Relaxed structures: NiIn2

Films of NiIn2 were cut with (010) or (100) faces. Each has the bulk's composition, and bare surfaces. The in-plane lattice was held at the bulk's, and all atoms relaxed.

NiIn2 (Fddd), relaxed in PBEsol:
{"group": "Fddd", "origin": 2, "cell": {"a": 5.258, "b": 9.399, "c": 17.423}, "sites": [["In", "16f", 0.125, 0.2857, 0.625], ["In", "16g", 0.125, 0.125, 0.039], ["Ni", "16g", 0.125, 0.125, 0.4973]]}

NiIn2 (Fddd), relaxed in r2SCAN+rVV10:
{"group": "Fddd", "origin": 2, "cell": {"a": 5.259, "b": 9.434, "c": 17.412}, "sites": [["In", "16f", 0.125, 0.2849, 0.125], ["In", "16g", 0.125, 0.125, 0.5387], ["Ni", "16g", 0.125, 0.125, 0.2529]]}

The (010) surface of NiIn2 (Fddd), 11.7 Å film, relaxed in r2SCAN:
30
Lattice="9.1332 -0.0034 0 -1.5263 5.0581 0 0 0 24.0783" pbc="T T F"
In -0.763 2.529 6.611
In 2.358 1.99 7.206
In 5.249 3.065 7.206
Ni 6.783 0.79 7.597
Ni 0.824 4.265 7.597
In 0 0 8.103
In 4.567 -0.002 8.547
Ni 2.2 0.601 9.721
Ni 5.407 4.453 9.721
In 6.86 2.163 9.75
In 0.747 2.892 9.75
In 3.803 2.527 10.503
In 0 0 11.177
In 5.995 0.429 12.039
Ni 1.66 1.881 12.039
Ni 5.947 3.174 12.039
In 1.612 4.625 12.039
In -0.763 2.529 12.901
In 3.803 2.527 13.576
In 1.458 0.533 14.328
In 6.149 4.522 14.328
Ni 6.205 1.81 14.357
Ni 1.402 3.245 14.357
In 4.567 -0.002 15.531
In -0.763 2.529 15.975
Ni 6.851 0.565 16.481
Ni 0.756 4.489 16.481
In 2.302 2.176 16.872
In 5.305 2.879 16.872
In 0 0 17.467

The (010) surface of NiIn2 (Fddd), 11.7 Å film, relaxed in PBEsol:
30
Lattice="9.0994 -0.0001 0 -1.5189 5.0335 0 0 0 24.0783" pbc="T T F"
In -0.759 2.517 6.668
In 2.355 1.988 7.258
In 5.225 3.045 7.258
Ni 6.75 0.78 7.626
Ni 0.83 4.253 7.626
In 0 0 8.142
In 4.55 0 8.607
Ni 2.183 0.602 9.742
Ni 5.398 4.432 9.742
In 6.855 2.155 9.772
In 0.725 2.878 9.772
In 3.79 2.517 10.504
In 0 0 11.199
In 5.963 0.426 12.039
Ni 1.663 1.875 12.039
Ni 5.918 3.159 12.039
In 1.618 4.607 12.039
In -0.759 2.517 12.879
In 3.79 2.517 13.575
In 1.437 0.52 14.306
Ni 6.189 1.811 14.337
Ni 1.392 3.223 14.337
In 6.144 4.513 14.306
In 4.55 0 15.471
In -0.759 2.517 15.936
Ni 6.815 0.567 16.452
Ni 0.766 4.466 16.452
In 2.302 2.163 16.821
In 5.278 2.87 16.821
In 0 0 17.41

The (010) surface of NiIn2 (Fddd), 11.7 Å film, relaxed in r2SCAN+rVV10:
30
Lattice="9.0934 -0.0024 0 -1.5191 5.0343 0 0 0 24.0783" pbc="T T F"
In -0.76 2.517 6.627
In 2.35 1.98 7.232
In 5.224 3.052 7.232
Ni 6.749 0.786 7.609
Ni 0.825 4.246 7.609
In 0 0 8.129
In 4.547 -0.001 8.581
Ni 2.188 0.598 9.732
Ni 5.387 4.434 9.732
In 6.838 2.154 9.761
In 0.737 2.878 9.761
In 3.787 2.516 10.509
In 0 0 11.187
In 5.966 0.427 12.039
Ni 1.655 1.873 12.039
Ni 5.919 3.159 12.039
In 1.608 4.605 12.039
In -0.76 2.517 12.892
In 3.787 2.516 13.57
In 1.446 0.527 14.317
Ni 6.18 1.803 14.346
Ni 1.394 3.229 14.346
In 6.128 4.505 14.317
In 4.547 -0.001 15.497
In -0.76 2.517 15.95
Ni 6.817 0.562 16.469
Ni 0.757 4.47 16.469
In 2.293 2.167 16.846
In 5.281 2.864 16.846
In 0 0 17.452

The (100) surface of NiIn2 (Fddd), 7.9 Å film, relaxed in r2SCAN:
36
Lattice="9.4978 0 0 -4.7489 8.7428 0 0 0 19.572" pbc="T T F"
In 1.984 2.961 6.514
In -0.892 4.319 6.503
In 5.641 4.424 6.503
In 2.765 5.782 6.514
Ni 7.009 2.242 6.877
Ni -2.26 6.5 6.877
In 1.53 0.061 7.562
In 4.616 1.548 7.6
In 0.133 7.195 7.6
In 3.219 8.682 7.562
Ni -0.121 2.228 7.84
Ni 4.87 6.515 7.84
Ni 2.413 2.137 9.149
Ni 2.336 6.605 9.149
In 0.863 4.366 9.191
In 3.886 4.376 9.191
In 7.043 2.881 9.282
In -2.294 5.862 9.282
In 0.081 1.49 10.29
In 4.668 7.252 10.29
In 6.26 0.005 10.381
Ni 4.711 2.234 10.423
Ni 0.038 6.509 10.423
In -1.511 8.738 10.381
Ni 7.244 2.144 11.732
Ni -2.495 6.599 11.732
In 2.507 2.823 11.972
In 5.593 4.31 12.01
In -0.845 4.432 12.01
In 2.241 5.919 11.972
Ni 0.114 2.129 12.695
Ni 4.635 6.614 12.695
In 8.015 0.052 13.069
In 5.14 1.411 13.058
In -0.391 7.332 13.058
In -3.266 8.69 13.069

The (100) surface of NiIn2 (Fddd), 7.9 Å film, relaxed in PBEsol:
36
Lattice="9.3991 0 0 -4.6996 8.7114 0 0 0 19.572" pbc="T T F"
In 2.011 2.94 6.533
In -0.858 4.321 6.522
In 5.557 4.391 6.522
In 2.688 5.771 6.533
Ni 6.966 2.248 6.876
Ni -2.267 6.463 6.876
In 1.526 0.053 7.582
In 4.595 1.53 7.631
In 0.104 7.182 7.631
In 3.174 8.659 7.582
Ni -0.099 2.214 7.845
Ni 4.798 6.497 7.845
Ni 2.385 2.134 9.157
In 0.844 4.345 9.198
In 3.856 4.367 9.198
Ni 2.314 6.577 9.157
In 6.981 2.885 9.28
In -2.282 5.826 9.28
In 0.068 1.471 10.292
In 4.631 7.241 10.292
In 6.206 0.011 10.374
Ni 4.664 2.222 10.415
Ni 0.035 6.49 10.415
In -1.506 8.7 10.374
Ni 7.148 2.142 11.727
Ni -2.448 6.57 11.727
In 2.454 2.826 11.941
In 2.245 5.886 11.941
In 5.524 4.303 11.99
In -0.824 4.408 11.99
Ni 0.083 2.107 12.696
Ni 4.616 6.604 12.696
In 5.038 1.416 13.039
In -0.338 7.296 13.039
In 7.907 0.035 13.05
In -3.208 8.676 13.05

The (100) surface of NiIn2 (Fddd), 7.9 Å film, relaxed in r2SCAN+rVV10:
36
Lattice="9.4354 0 0 -4.7177 8.705 0 0 0 19.572" pbc="T T F"
In 1.983 2.945 6.528
In -0.875 4.306 6.506
In 5.592 4.399 6.506
In 2.735 5.76 6.528
Ni 6.968 2.234 6.875
Ni -2.251 6.471 6.875
In 1.524 0.062 7.576
In 4.588 1.536 7.614
In 0.13 7.169 7.614
In 3.194 8.643 7.576
Ni -0.119 2.217 7.849
Ni 4.836 6.488 7.849
Ni 2.394 2.13 9.156
In 0.853 4.345 9.194
In 3.865 4.36 9.194
Ni 2.324 6.575 9.156
In 7 2.872 9.277
In -2.283 5.833 9.277
In 0.076 1.48 10.295
In 4.642 7.225 10.295
In 6.224 0.008 10.378
Ni 4.683 2.222 10.416
Ni 0.035 6.483 10.416
In -1.506 8.697 10.378
Ni 7.195 2.135 11.723
Ni -2.478 6.57 11.723
In 2.488 2.817 11.958
In 5.553 4.29 11.995
In -0.835 4.415 11.995
In 2.229 5.888 11.958
Ni 0.108 2.119 12.697
Ni 4.609 6.586 12.697
In 5.093 1.408 13.044
In -0.376 7.297 13.044
In 7.951 0.047 13.066
In -3.234 8.658 13.066
